Relaxed structures from a DFT study of As on Zr's site in ZrO2 (P42/nmc)

They can include metastable forms and reference structures, such as a clean host or a free molecule. Learned potentials proposed many of the starting structures, and made any amorphous part.

A periodic cell (AsO40Zr19, charge +1), relaxed in r2SCAN:
60
Lattice="3.6008 7.2017 -5.2272 3.6008 7.2017 5.2272 7.2017 -3.6008 -5.2272" pbc="T T T"
O 9.972 2.847 -8.083
O 8.07 4.437 -7.611
Zr 6.321 4.484 -6.588
Zr 9.912 4.484 -6.455
O 6.288 6.246 -5.557
O 9.879 2.615 -5.463
O 6.332 2.784 -5.463
O 9.858 6.363 -5.455
O 13.441 9.936 -5.46
O 7.992 0.899 -5.004
O 4.299 4.421 -5.019
O 8.218 4.497 -5.005
O 11.851 8.03 -4.987
O 8.012 8.129 -4.877
Zr 4.5 6.206 -3.97
Zr 8.106 9.997 -3.971
Zr 8.128 -0.886 -3.948
Zr 4.519 2.674 -3.898
Zr 8.105 2.698 -3.921
Zr 8.081 6.282 -3.949
Zr 11.607 6.3 -3.875
Zr 11.704 9.899 -3.923
O 2.674 2.605 -2.967
O 6.291 5.982 -3.007
O 6.316 10.217 -3.006
O 9.834 9.753 -2.855
O 6.383 -1.105 -2.825
O 9.903 2.585 -2.84
O 6.304 2.812 -2.841
O 9.826 6.506 -2.824
O 8.02 0.928 -2.381
O 4.439 4.452 -2.389
O 8.188 4.472 -2.381
O 11.741 8.166 -2.384
O 8.169 11.75 -2.388
O 4.559 0.881 -2.288
O 4.832 8.112 -2.218
O 7.776 8.087 -2.213
Zr 2.687 4.517 -1.359
Zr 6.32 4.505 -1.388
Zr 6.288 11.698 -1.388
Zr 2.703 0.898 -1.312
Zr 6.322 0.913 -1.255
Zr 9.887 4.483 -1.256
As 6.302 8.1 -1.307
Zr 9.899 8.116 -1.228
O 6.29 6.625 -0.405
O 6.315 9.575 -0.405
O 2.72 2.752 -0.331
O 6.37 2.664 -0.234
O 9.952 6.237 -0.228
O 4.707 4.577 0.208
O 7.958 4.569 0.24
O 0.992 0.871 0.347
O 4.189 8.112 0.387
O 8.416 8.088 0.386
Zr 4.486 6.324 1.33
Zr 8.2 6.297 1.352
O 6.332 6.394 2.258
O 4.448 8.118 2.939

A periodic cell (AsO40Zr19, charge -1), relaxed in r2SCAN:
60
Lattice="3.6008 7.2017 -5.2272 3.6008 7.2017 5.2272 7.2017 -3.6008 -5.2272" pbc="T T T"
O 9.862 2.654 -8.122
O 8.124 4.515 -7.569
Zr 6.319 4.522 -6.524
Zr 9.915 4.51 -6.497
O 6.376 2.714 -5.513
O 9.871 2.685 -5.505
O 6.363 6.322 -5.506
O 9.812 6.338 -5.518
O 13.528 9.882 -5.486
O 8.097 8.154 -4.955
O 8.094 0.886 -4.934
O 4.627 4.519 -4.937
O 8.117 4.508 -4.939
O 11.598 8.123 -4.944
Zr 8.12 -0.915 -3.909
Zr 4.46 2.698 -3.945
Zr 8.078 2.705 -3.922
Zr 4.436 6.313 -3.936
Zr 8.177 6.335 -3.947
Zr 11.776 6.312 -3.923
Zr 8.08 9.941 -3.893
Zr 11.667 9.914 -3.907
O 6.323 -0.869 -2.879
O 6.284 2.735 -2.869
O 9.887 2.766 -2.896
O 9.943 6.24 -2.898
O 6.3 6.416 -2.884
O 9.887 9.935 -2.869
O 6.296 10.022 -2.885
O 2.718 2.694 -2.793
O 4.443 8.04 -2.396
O 8.155 8.034 -2.387
O 4.498 0.9 -2.339
O 8.099 0.958 -2.321
O 8.075 4.543 -2.338
O 4.498 4.558 -2.332
O 11.693 8.089 -2.331
O 8.103 11.749 -2.313
As 6.306 7.811 -1.532
Zr 2.72 0.915 -1.28
Zr 6.299 0.931 -1.309
Zr 2.687 4.502 -1.296
Zr 6.29 4.47 -1.309
Zr 9.908 4.485 -1.34
Zr 9.888 8.094 -1.271
Zr 6.301 11.639 -1.284
O 6.279 2.729 -0.258
O 6.306 6.334 -0.326
O 9.925 6.265 -0.281
O 2.703 2.713 -0.235
O 6.315 10.044 -0.079
O 0.921 0.899 0.256
O 4.51 4.53 0.288
O 8.094 4.501 0.269
O 4.328 8.133 0.319
O 8.28 8.112 0.322
Zr 8.133 6.317 1.304
Zr 4.486 6.352 1.317
O 6.319 6.297 2.301
O 4.537 8.07 2.901

A periodic cell (AsO40Zr19, atomic moments summing to 0.9 μB), relaxed in r2SCAN:
60
Lattice="3.6008 7.2017 -5.2272 3.6008 7.2017 5.2272 7.2017 -3.6008 -5.2272" pbc="T T T"
O 9.934 2.794 -8.104
O 8.086 4.468 -7.586
Zr 6.325 4.497 -6.56
Zr 9.928 4.494 -6.493
O 9.88 2.642 -5.491
O 6.331 2.756 -5.49
O 6.306 6.269 -5.533
O 9.874 6.351 -5.488
O 13.472 9.919 -5.485
O 8.02 0.895 -4.973
O 4.385 4.465 -4.985
O 8.188 4.502 -4.974
O 11.798 8.069 -4.968
O 8.04 8.12 -4.917
Zr 8.117 -0.898 -3.933
Zr 4.509 2.686 -3.914
Zr 8.104 2.698 -3.923
Zr 4.506 6.254 -3.937
Zr 8.09 6.293 -3.932
Zr 11.658 6.295 -3.908
Zr 8.1 9.947 -3.937
Zr 11.704 9.899 -3.922
O 6.299 6.058 -2.969
O 6.307 10.141 -2.967
O 6.339 -1.019 -2.86
O 2.683 2.634 -2.927
O 9.907 2.615 -2.871
O 6.301 2.783 -2.871
O 9.869 6.421 -2.86
O 9.873 9.806 -2.877
O 8.047 0.927 -2.354
O 4.452 4.469 -2.357
O 8.162 4.474 -2.354
O 11.725 8.135 -2.359
O 8.156 11.733 -2.357
O 4.535 0.899 -2.312
O 4.668 8.101 -2.284
O 7.939 8.099 -2.281
Zr 6.309 4.523 -1.351
Zr 6.3 11.68 -1.351
Zr 2.702 0.899 -1.309
Zr 6.307 0.92 -1.283
Zr 2.682 4.503 -1.333
Zr 9.902 4.478 -1.283
As 6.305 8.1 -1.307
Zr 9.882 8.105 -1.266
O 2.704 2.73 -0.305
O 6.339 2.68 -0.258
O 9.936 6.249 -0.261
O 6.303 6.463 -0.336
O 6.306 9.738 -0.335
O 4.621 4.533 0.242
O 0.966 0.879 0.309
O 8.01 4.529 0.26
O 4.264 8.104 0.349
O 8.343 8.096 0.35
Zr 4.497 6.312 1.313
Zr 8.15 6.302 1.319
O 6.323 6.365 2.299
O 4.472 8.101 2.914

A periodic cell (AsO40Zr19, charge -1), relaxed in r2SCAN:
60
Lattice="3.6008 7.2017 -5.2272 3.6008 7.2017 5.2272 7.2017 -3.6008 -5.2272" pbc="T T T"
O 9.897 2.605 -8.126
O 8.124 4.533 -7.585
Zr 6.315 4.503 -6.543
Zr 9.932 4.513 -6.529
O 6.326 2.719 -5.524
O 9.843 2.695 -5.533
O 6.333 6.3 -5.491
O 9.868 6.336 -5.528
O 13.525 9.884 -5.507
O 8.075 0.895 -4.962
O 4.523 4.505 -4.959
O 8.096 4.502 -4.958
O 11.727 8.083 -4.985
O 8.09 8.113 -4.947
Zr 8.021 -0.961 -3.969
Zr 8.07 6.288 -3.954
Zr 8.166 9.914 -3.955
Zr 4.518 2.673 -3.935
Zr 8.127 2.683 -3.931
Zr 4.516 6.295 -3.9
Zr 11.641 6.289 -3.921
Zr 11.729 9.881 -3.941
O 2.678 2.733 -2.962
O 6.26 -0.776 -2.915
O 6.324 2.639 -2.914
O 9.937 2.687 -2.89
O 6.31 6.192 -2.907
O 9.851 6.316 -2.889
O 6.283 9.793 -2.91
O 9.948 9.951 -2.917
O 4.363 8.136 -2.498
O 8.146 0.895 -2.355
O 11.671 8.078 -2.356
O 8.108 11.644 -2.362
O 4.462 0.964 -2.322
O 4.514 4.449 -2.333
O 8.112 4.454 -2.347
O 8.125 8.238 -2.336
As 6.398 8.421 -1.54
Zr 6.302 0.921 -1.363
Zr 2.676 0.897 -1.302
Zr 2.693 4.487 -1.333
Zr 9.907 4.473 -1.333
Zr 6.31 4.569 -1.306
Zr 9.909 8.088 -1.259
Zr 6.328 11.746 -1.33
O 6.418 9.879 -0.359
O 2.648 2.691 -0.3
O 6.285 2.727 -0.278
O 9.996 6.257 -0.303
O 6.301 6.168 -0.104
O 0.92 0.845 0.204
O 4.383 4.496 0.263
O 8.207 4.48 0.263
O 4.335 8.116 0.279
O 8.276 8.065 0.322
Zr 4.55 6.327 1.237
Zr 8.026 6.283 1.295
O 6.276 6.321 2.414
O 4.5 8.144 2.847

A periodic cell (AsO40Zr19, charge -1), relaxed in r2SCAN:
60
Lattice="3.6008 7.2017 -5.2272 3.6008 7.2017 5.2272 7.2017 -3.6008 -5.2272" pbc="T T T"
O 9.885 2.611 -8.094
O 8.151 4.534 -7.555
Zr 9.977 4.497 -6.573
Zr 6.338 4.5 -6.482
O 6.246 2.659 -5.479
O 9.942 2.737 -5.484
O 6.302 6.336 -5.489
O 9.953 6.264 -5.5
O 13.515 9.899 -5.49
O 8.132 8.079 -4.986
O 8.148 0.911 -4.939
O 4.533 4.525 -4.92
O 8.041 4.489 -4.929
O 11.675 8.102 -4.934
Zr 8.144 -0.912 -3.891
Zr 8.104 2.697 -3.891
Zr 4.478 2.768 -3.875
Zr 8.049 6.305 -3.886
Zr 11.679 6.312 -3.909
Zr 4.498 6.371 -3.907
Zr 8.102 9.851 -3.9
Zr 11.705 9.89 -3.914
O 6.307 -0.793 -2.89
O 2.66 2.689 -2.863
O 6.296 2.711 -2.881
O 9.914 2.692 -2.885
O 6.272 6.096 -2.921
O 9.89 6.224 -2.889
O 9.923 9.972 -2.863
O 6.321 10.11 -2.925
O 4.405 8.113 -2.494
O 4.5 0.943 -2.356
O 8.162 8.102 -2.434
O 8.094 0.965 -2.301
O 4.459 4.408 -2.291
O 8.114 4.449 -2.299
O 11.659 8.072 -2.334
O 8.15 11.778 -2.296
Zr 2.699 0.906 -1.337
Zr 6.292 0.896 -1.295
Zr 2.666 4.504 -1.262
Zr 6.283 4.5 -1.322
Zr 9.911 4.508 -1.296
Zr 9.853 8.106 -1.345
Zr 6.323 11.704 -1.327
As 6.362 8.107 -0.905
O 2.71 2.673 -0.264
O 6.301 2.705 -0.256
O 9.842 6.342 -0.269
O 6.32 6.243 -0.198
O 6.32 9.948 -0.212
O 0.88 0.93 0.209
O 4.475 4.486 0.303
O 8.15 4.484 0.303
O 4.638 8.092 0.254
O 7.924 8.106 0.26
Zr 4.527 6.254 1.338
Zr 8.118 6.262 1.332
O 6.335 6.315 2.374
O 4.5 8.074 2.859

A periodic cell (AsO96Zr47, charge +1), relaxed in r2SCAN:
144
Lattice="0 -7.2017 10.4544 7.2017 -10.8025 0 7.2017 10.8025 0" pbc="T T T"
O 8.1 -6.276 0.234
O 4.509 -2.725 0.239
O 4.512 4.529 0.234
O 8.091 8.076 0.24
O 4.513 -6.323 0.284
O 8.084 -2.683 0.298
O 11.724 -2.683 0.297
O 0.94 0.902 0.342
O 4.465 0.903 0.342
O 8.093 0.899 0.271
O 11.716 0.897 0.271
O 8.094 4.481 0.283
Zr 8.128 -8.047 1.276
Zr 4.513 -4.514 1.3
Zr 8.093 -4.494 1.295
Zr 11.715 -4.492 1.295
Zr 0.925 -0.952 1.278
Zr 4.478 -0.947 1.279
Zr 8.073 -0.877 1.329
Zr 11.732 -0.878 1.332
Zr 8.077 2.675 1.329
Zr 11.727 2.675 1.331
Zr 4.48 2.76 1.271
Zr 8.094 6.285 1.299
O 9.906 -7.814 2.238
O 2.702 -1.189 2.243
O 6.306 -4.502 2.34
O 9.903 -4.526 2.346
O 9.902 -0.9 2.33
O 9.903 2.702 2.337
O 6.301 6.303 2.342
O 6.37 -8.255 2.369
O 2.703 -4.477 2.352
O 13.573 -0.755 2.377
O 6.234 -0.748 2.376
O 6.234 2.556 2.37
O 4.523 -6.342 2.88
O 8.051 -6.272 2.873
O 0.851 -2.738 2.872
O 4.556 -2.735 2.869
O 8.084 -2.656 2.885
O 11.723 -2.659 2.886
O 8.116 0.907 2.896
O 11.69 0.895 2.895
O 4.554 4.536 2.875
O 8.084 4.464 2.881
O 8.428 -9.902 3.015
O 4.176 0.895 3.017
Zr 2.703 -6.32 3.938
Zr 6.292 -6.284 3.92
Zr 9.904 -6.294 3.851
Zr 2.703 -2.713 3.851
Zr 6.312 -2.719 3.92
Zr 9.903 -2.686 3.939
Zr 13.495 -2.719 3.918
As 2.701 0.9 3.924
Zr 9.903 0.9 3.892
Zr 6.314 4.517 3.919
Zr 6.293 -9.903 3.996
Zr 6.31 0.902 3.997
O 9.905 -8.427 4.836
O 2.697 -0.574 4.838
O 2.707 -4.508 4.916
O 9.899 -4.497 4.92
O 6.264 -11.772 4.975
O 6.262 -8.035 4.971
O 6.303 -4.501 4.978
O 13.506 -4.503 4.981
O 6.342 -0.966 4.971
O 9.902 -0.875 4.968
O 9.906 2.672 4.965
O 6.341 2.769 4.974
O 4.581 -9.904 5.484
O 8.236 -6.364 5.478
O 11.565 -6.364 5.477
O 4.456 -6.281 5.511
O 8.149 -2.723 5.507
O 11.656 -2.724 5.508
O 1.039 -2.641 5.47
O 4.37 -2.638 5.469
O 8.025 0.901 5.484
O 8.154 4.52 5.512
O 7.802 -9.9 5.603
O 4.802 0.901 5.603
Zr 4.498 -8.092 6.532
Zr 0.919 -4.467 6.524
Zr 4.485 -4.466 6.525
Zr 8.121 -4.534 6.528
Zr 11.684 -4.535 6.527
Zr 8.111 -0.913 6.529
Zr 11.698 -0.916 6.531
Zr 8.107 2.712 6.536
Zr 8.049 -11.683 6.564
Zr 8.046 -8.121 6.573
Zr 11.759 -8.122 6.57
Zr 4.561 -0.88 6.568
O 9.904 -11.698 7.502
O 9.904 -8.12 7.504
O 2.701 -4.467 7.548
O 6.278 -11.719 7.601
O 2.703 -8.098 7.558
O 6.277 -8.081 7.609
O 6.305 -4.501 7.558
O 9.904 -4.544 7.568
O 13.502 -4.501 7.557
O 6.332 -0.927 7.6
O 9.904 -0.896 7.574
O 6.325 2.713 7.61
O 8.086 -13.495 8.091
O 4.498 -9.901 8.093
O 8.098 -9.902 8.149
O 0.904 -6.283 8.135
O 4.496 -6.276 8.136
O 8.089 -6.312 8.114
O 11.72 -6.314 8.114
O 4.517 -2.695 8.091
O 8.122 -2.728 8.111
O 11.688 -2.722 8.112
O 4.508 0.892 8.148
O 8.108 0.896 8.093
Zr 6.283 -13.509 9.144
Zr 2.703 -9.926 9.125
Zr 9.903 -6.3 9.143
Zr 2.7 -2.679 9.11
Zr 6.321 -2.707 9.143
Zr 6.286 -9.903 9.163
Zr 9.906 -9.881 9.152
Zr 2.7 -6.304 9.154
Zr 6.294 -6.297 9.164
Zr 13.511 -6.298 9.163
Zr 9.902 -2.722 9.163
Zr 6.323 0.899 9.164
O 2.7 -8.114 10.147
O 2.705 -4.482 10.136
O 6.317 -15.301 10.196
O 6.296 -11.707 10.192
O 9.906 -11.684 10.164
O 6.282 -8.103 10.207
O 9.905 -8.094 10.17
O 13.527 -8.103 10.206
O 6.289 -4.499 10.197
O 9.905 -4.518 10.19
O 6.311 -0.905 10.19
O 9.901 -0.921 10.191

A periodic cell (AsO96Zr47, charge -1), relaxed in r2SCAN:
144
Lattice="0 -7.2017 10.4544 7.2017 -10.8025 0 7.2017 10.8025 0" pbc="T T T"
O 0.904 0.923 0.236
O 4.506 0.921 0.245
O 4.492 -6.298 0.282
O 8.081 -6.305 0.28
O 4.503 -2.699 0.268
O 8.1 -2.699 0.287
O 11.71 -2.699 0.287
O 8.11 0.889 0.286
O 11.699 0.889 0.285
O 4.529 4.5 0.281
O 8.116 4.505 0.284
O 8.107 8.107 0.269
Zr 8.106 -8.099 1.314
Zr 4.493 -4.496 1.301
Zr 8.101 -4.506 1.322
Zr 11.709 -4.504 1.324
Zr 0.834 -0.869 1.278
Zr 4.569 -0.875 1.277
Zr 8.133 -0.905 1.328
Zr 11.676 -0.904 1.327
Zr 4.501 2.707 1.312
Zr 8.099 2.7 1.321
Zr 11.71 2.699 1.32
Zr 8.115 6.31 1.299
O 6.308 -8.071 2.346
O 9.905 -7.97 2.298
O 6.282 -4.476 2.335
O 9.904 -4.462 2.322
O 6.34 -0.963 2.326
O 13.468 -0.969 2.326
O 2.702 -0.746 2.33
O 6.297 2.718 2.347
O 9.905 2.7 2.348
O 6.326 6.327 2.336
O 2.703 -4.463 2.352
O 9.905 -0.915 2.383
O 8.023 -9.968 2.816
O 4.573 0.825 2.833
O 4.485 -6.289 2.884
O 8.089 -6.257 2.908
O 8.11 -2.732 2.909
O 11.699 -2.735 2.909
O 0.932 -2.646 2.874
O 4.475 -2.644 2.872
O 8.109 0.896 2.896
O 11.704 0.896 2.894
O 4.521 4.544 2.909
O 8.12 4.509 2.884
As 2.715 0.603 3.679
Zr 9.905 -6.389 3.922
Zr 2.702 -6.333 3.935
Zr 6.286 -6.287 3.938
Zr 2.703 -2.75 3.94
Zr 9.905 -2.768 3.949
Zr 6.29 -2.692 3.893
Zr 13.519 -2.692 3.893
Zr 9.907 0.871 3.944
Zr 6.321 4.518 3.941
Zr 6.311 -9.892 3.95
Zr 6.302 0.911 3.954
O 6.262 -11.73 4.948
O 6.179 -8.091 4.935
O 6.347 -0.93 4.949
O 2.716 -0.835 4.869
O 6.431 2.714 4.936
O 9.906 -4.582 4.977
O 2.702 -4.506 4.955
O 6.226 -4.466 4.952
O 13.586 -4.464 4.952
O 9.905 -0.938 4.967
O 9.903 2.685 4.955
O 9.907 -7.933 5.182
O 4.466 -9.925 5.522
O 4.463 -6.288 5.513
O 7.94 -6.298 5.516
O 11.873 -6.296 5.517
O 0.967 -2.662 5.499
O 4.445 -2.667 5.5
O 8.132 -2.74 5.512
O 11.681 -2.738 5.512
O 8.138 0.876 5.521
O 8.145 4.516 5.513
O 7.907 -9.876 5.555
O 4.706 0.93 5.559
Zr 8.083 -11.661 6.533
Zr 4.519 -8.102 6.532
Zr 8.157 -8.103 6.539
Zr 11.654 -8.1 6.541
Zr 0.903 -4.481 6.527
Zr 4.507 -4.483 6.527
Zr 8.107 -4.523 6.548
Zr 11.703 -4.52 6.548
Zr 4.525 -0.859 6.532
Zr 8.116 -0.925 6.531
Zr 11.694 -0.924 6.529
Zr 8.091 2.701 6.532
O 9.905 -11.706 7.519
O 6.294 -11.709 7.57
O 2.704 -8.099 7.575
O 6.312 -8.093 7.577
O 2.705 -4.486 7.56
O 6.304 -4.508 7.573
O 9.905 -4.493 7.581
O 13.507 -4.508 7.571
O 6.315 -0.907 7.571
O 9.905 -0.91 7.582
O 6.298 2.71 7.578
O 9.905 -8.149 7.686
O 8.096 -13.508 8.119
O 4.504 -9.901 8.118
O 8.108 -9.932 8.14
O 0.903 -6.295 8.102
O 4.506 -6.296 8.106
O 8.126 -6.295 8.126
O 11.684 -6.296 8.125
O 4.513 -2.703 8.12
O 8.103 -2.705 8.127
O 11.707 -2.706 8.128
O 4.501 0.869 8.141
O 8.105 0.902 8.118
Zr 2.703 -9.889 9.147
Zr 6.297 -9.902 9.146
Zr 2.704 -6.306 9.134
Zr 6.303 -6.296 9.132
Zr 13.51 -6.296 9.129
Zr 2.703 -2.71 9.128
Zr 6.313 0.901 9.146
Zr 6.305 -13.503 9.157
Zr 9.905 -9.901 9.175
Zr 9.905 -6.31 9.187
Zr 6.305 -2.699 9.158
Zr 9.904 -2.704 9.155
O 6.273 -15.307 10.181
O 6.294 -11.702 10.179
O 9.904 -11.722 10.172
O 2.706 -8.098 10.19
O 6.276 -8.094 10.184
O 9.905 -8.11 10.243
O 13.535 -8.092 10.185
O 2.707 -4.498 10.162
O 6.334 -4.503 10.183
O 9.905 -4.503 10.195
O 6.316 -0.897 10.18
O 9.904 -0.896 10.187

A periodic cell (AsO96Zr47, atomic moments summing to 0.9 μB), relaxed in r2SCAN:
144
Lattice="0 -7.2017 10.4544 7.2017 -10.8025 0 7.2017 10.8025 0" pbc="T T T"
O 4.507 -6.314 0.277
O 8.101 -6.292 0.256
O 4.503 -2.712 0.255
O 8.094 -2.691 0.293
O 11.71 -2.69 0.292
O 0.91 0.898 0.3
O 4.493 0.902 0.301
O 8.09 0.898 0.276
O 11.713 0.898 0.275
O 4.502 4.515 0.254
O 8.096 4.488 0.277
O 8.101 8.088 0.253
Zr 8.118 -8.08 1.29
Zr 4.505 -4.507 1.303
Zr 8.099 -4.5 1.305
Zr 11.707 -4.497 1.306
Zr 0.914 -0.926 1.29
Zr 4.486 -0.921 1.291
Zr 8.087 -0.887 1.327
Zr 11.716 -0.887 1.326
Zr 4.486 2.729 1.288
Zr 8.089 2.685 1.321
Zr 11.716 2.685 1.321
Zr 8.099 6.293 1.303
O 9.903 -7.89 2.264
O 2.7 -4.497 2.339
O 6.302 -4.503 2.337
O 9.903 -4.507 2.341
O 2.7 -1.114 2.264
O 9.902 -0.893 2.336
O 9.902 2.692 2.333
O 6.302 6.3 2.337
O 6.336 -8.173 2.353
O 6.266 -0.829 2.359
O 13.538 -0.829 2.358
O 6.267 2.628 2.353
O 8.259 -9.904 2.946
O 4.508 -6.322 2.879
O 8.071 -6.272 2.887
O 0.868 -2.734 2.882
O 4.534 -2.734 2.882
O 8.095 -2.681 2.888
O 11.711 -2.681 2.888
O 4.343 0.896 2.948
O 8.101 0.9 2.896
O 11.703 0.9 2.896
O 4.533 4.531 2.888
O 8.093 4.48 2.879
Zr 2.7 -6.294 3.931
Zr 6.293 -6.293 3.916
Zr 9.902 -6.334 3.885
Zr 2.701 -2.67 3.88
Zr 6.309 -2.711 3.918
Zr 9.903 -2.71 3.935
Zr 13.497 -2.711 3.92
As 2.701 0.899 3.917
Zr 9.902 0.899 3.908
Zr 6.31 4.51 3.919
Zr 6.322 -9.904 3.958
Zr 6.281 0.899 3.958
O 9.905 -8.265 4.899
O 2.699 -4.488 4.927
O 9.903 -4.517 4.935
O 2.701 -0.739 4.898
O 9.902 2.695 4.949
O 6.257 -11.743 4.957
O 6.256 -8.063 4.954
O 6.302 -4.503 4.968
O 13.504 -4.502 4.969
O 6.347 -0.941 4.957
O 9.903 -0.897 4.958
O 6.346 2.739 4.955
O 4.524 -9.904 5.495
O 4.469 -6.282 5.503
O 8.162 -6.338 5.491
O 11.644 -6.338 5.49
O 0.96 -2.665 5.481
O 4.441 -2.666 5.482
O 8.134 -2.722 5.507
O 11.673 -2.722 5.507
O 8.079 0.898 5.495
O 8.132 4.52 5.504
O 7.875 -9.902 5.576
O 4.729 0.899 5.577
Zr 8.078 -11.687 6.55
Zr 4.496 -8.096 6.521
Zr 0.909 -4.477 6.524
Zr 4.493 -4.478 6.525
Zr 8.112 -4.523 6.53
Zr 11.693 -4.523 6.531
Zr 8.11 -0.909 6.525
Zr 11.7 -0.908 6.525
Zr 8.103 2.706 6.522
Zr 8.072 -8.119 6.554
Zr 11.726 -8.121 6.552
Zr 4.531 -0.887 6.551
O 9.905 -11.706 7.537
O 9.9 -8.106 7.541
O 2.701 -4.483 7.549
O 6.289 -11.712 7.582
O 2.699 -8.097 7.552
O 6.286 -8.095 7.586
O 6.303 -4.5 7.56
O 9.902 -4.523 7.567
O 13.502 -4.501 7.56
O 6.318 -0.91 7.583
O 9.904 -0.901 7.568
O 6.313 2.706 7.583
O 8.095 -13.501 8.103
O 4.498 -9.903 8.102
O 8.103 -9.904 8.143
O 0.901 -6.292 8.119
O 4.499 -6.291 8.12
O 8.094 -6.306 8.118
O 11.709 -6.308 8.117
O 4.51 -2.699 8.104
O 8.111 -2.713 8.114
O 11.696 -2.714 8.115
O 4.499 0.899 8.143
O 8.105 0.9 8.102
Zr 6.294 -13.506 9.145
Zr 2.701 -9.916 9.133
Zr 2.7 -6.304 9.136
Zr 9.902 -6.3 9.144
Zr 2.701 -2.692 9.128
Zr 6.312 -2.702 9.144
Zr 6.288 -9.904 9.156
Zr 9.902 -9.891 9.164
Zr 6.294 -6.301 9.157
Zr 13.509 -6.302 9.155
Zr 9.903 -2.712 9.152
Zr 6.314 0.898 9.154
O 2.701 -4.499 10.147
O 6.31 -15.303 10.183
O 6.299 -11.706 10.186
O 9.901 -11.695 10.172
O 2.701 -8.104 10.15
O 6.29 -8.105 10.192
O 9.902 -8.094 10.18
O 13.514 -8.105 10.191
O 6.294 -4.499 10.183
O 9.903 -4.511 10.183
O 6.305 -0.902 10.186
O 9.903 -0.912 10.181

A periodic cell (AsO96Zr47, charge -1), relaxed in r2SCAN:
144
Lattice="0 -7.2017 10.4544 7.2017 -10.8025 0 7.2017 10.8025 0" pbc="T T T"
O 0.923 0.868 0.182
O 4.504 -6.308 0.267
O 8.095 -6.315 0.269
O 4.514 -2.723 0.274
O 8.104 -2.706 0.295
O 11.658 -2.701 0.289
O 4.511 0.875 0.302
O 8.066 0.914 0.28
O 11.686 0.904 0.263
O 4.487 4.517 0.272
O 8.072 4.506 0.266
O 8.084 8.106 0.268
Zr 8.009 -8.162 1.274
Zr 4.49 -4.523 1.326
Zr 8.101 -4.518 1.307
Zr 11.67 -4.49 1.326
Zr 0.874 -0.883 1.321
Zr 4.477 -0.947 1.296
Zr 8.074 -0.891 1.321
Zr 11.685 -0.897 1.307
Zr 4.555 2.703 1.275
Zr 8.116 2.713 1.308
Zr 11.662 2.696 1.292
Zr 8.084 6.313 1.313
O 9.862 -8.266 2.325
O 6.236 -7.978 2.31
O 2.686 -4.524 2.324
O 6.31 -4.522 2.342
O 2.686 -1.028 2.292
O 13.466 -1.031 2.331
O 9.894 -0.903 2.334
O 6.262 -0.844 2.347
O 6.33 2.734 2.32
O 9.9 2.714 2.344
O 6.271 6.275 2.337
O 9.876 -4.551 2.383
O 7.885 -9.89 2.697
O 8.122 -6.358 2.884
O 4.473 -6.24 2.901
O 0.882 -2.753 2.907
O 11.652 -2.759 2.9
O 4.515 -2.727 2.903
O 8.094 -2.69 2.889
O 8.117 0.905 2.893
O 11.712 0.899 2.872
O 4.518 1.047 2.938
O 4.467 4.432 2.87
O 8.096 4.523 2.886
As 2.812 1.217 3.683
Zr 6.309 -9.909 3.941
Zr 6.292 -6.317 3.876
Zr 2.678 -6.221 3.939
Zr 9.894 -6.246 3.948
Zr 9.877 -2.675 3.944
Zr 13.472 -2.704 3.927
Zr 2.687 -2.607 3.908
Zr 9.915 0.929 3.93
Zr 6.281 4.503 3.896
Zr 6.306 -2.737 3.953
Zr 6.335 0.882 3.976
O 6.169 -11.697 4.928
O 10.063 -8.173 4.861
O 6.249 -8.075 4.946
O 13.436 -4.527 4.948
O 6.452 -0.929 4.93
O 9.883 -0.881 4.948
O 6.346 2.737 4.946
O 9.888 2.742 4.938
O 6.405 -4.556 4.955
O 9.906 -4.495 4.973
O 2.693 -4.408 4.971
O 2.722 -1.074 5.184
O 7.935 -13.485 5.507
O 4.432 -9.874 5.518
O 7.919 -9.916 5.537
O 8.213 -6.37 5.507
O 4.465 -6.26 5.505
O 11.672 -6.313 5.504
O 4.685 -2.716 5.525
O 8.148 -2.728 5.529
O 11.662 -2.702 5.521
O 8.114 0.927 5.512
O 8.13 4.552 5.484
O 4.74 0.85 5.588
Zr 8.155 -11.689 6.529
Zr 4.48 -8.072 6.521
Zr 11.718 -8.139 6.524
Zr 0.896 -4.464 6.531
Zr 8.1 -4.539 6.537
Zr 11.703 -4.509 6.528
Zr 8.082 -0.904 6.528
Zr 11.713 -0.89 6.533
Zr 8.103 2.742 6.506
Zr 8.06 -8.154 6.553
Zr 4.496 -4.484 6.557
Zr 4.44 -0.915 6.556
O 9.893 -8.099 7.513
O 6.309 -11.711 7.57
O 2.69 -8.095 7.557
O 6.277 -8.086 7.572
O 2.695 -4.503 7.576
O 6.298 -4.497 7.571
O 9.902 -4.514 7.577
O 13.501 -4.494 7.566
O 6.292 -0.92 7.581
O 9.898 -0.912 7.568
O 6.317 2.719 7.567
O 9.892 -11.648 7.685
O 8.119 -13.507 8.109
O 4.497 -9.908 8.118
O 8.094 -9.873 8.135
O 0.899 -6.294 8.074
O 4.495 -6.297 8.126
O 8.084 -6.295 8.123
O 11.701 -6.308 8.11
O 4.47 -2.7 8.122
O 8.096 -2.712 8.121
O 11.703 -2.706 8.123
O 4.495 0.934 8.149
O 8.096 0.89 8.11
Zr 6.308 -13.504 9.135
Zr 2.688 -9.913 9.136
Zr 2.681 -6.305 9.14
Zr 9.898 -6.295 9.126
Zr 13.508 -6.325 9.114
Zr 6.293 -2.679 9.138
Zr 9.896 -2.69 9.133
Zr 6.308 0.898 9.146
Zr 6.289 -9.923 9.151
Zr 9.896 -9.911 9.181
Zr 6.289 -6.313 9.163
Zr 2.69 -2.704 9.19
O 6.323 -15.327 10.169
O 6.311 -11.715 10.183
O 9.883 -11.708 10.242
O 2.723 -8.115 10.154
O 6.31 -8.121 10.183
O 9.873 -8.082 10.166
O 13.475 -8.101 10.182
O 2.715 -4.508 10.194
O 6.243 -4.495 10.174
O 9.885 -4.497 10.181
O 6.278 -0.888 10.187
O 9.894 -0.901 10.181
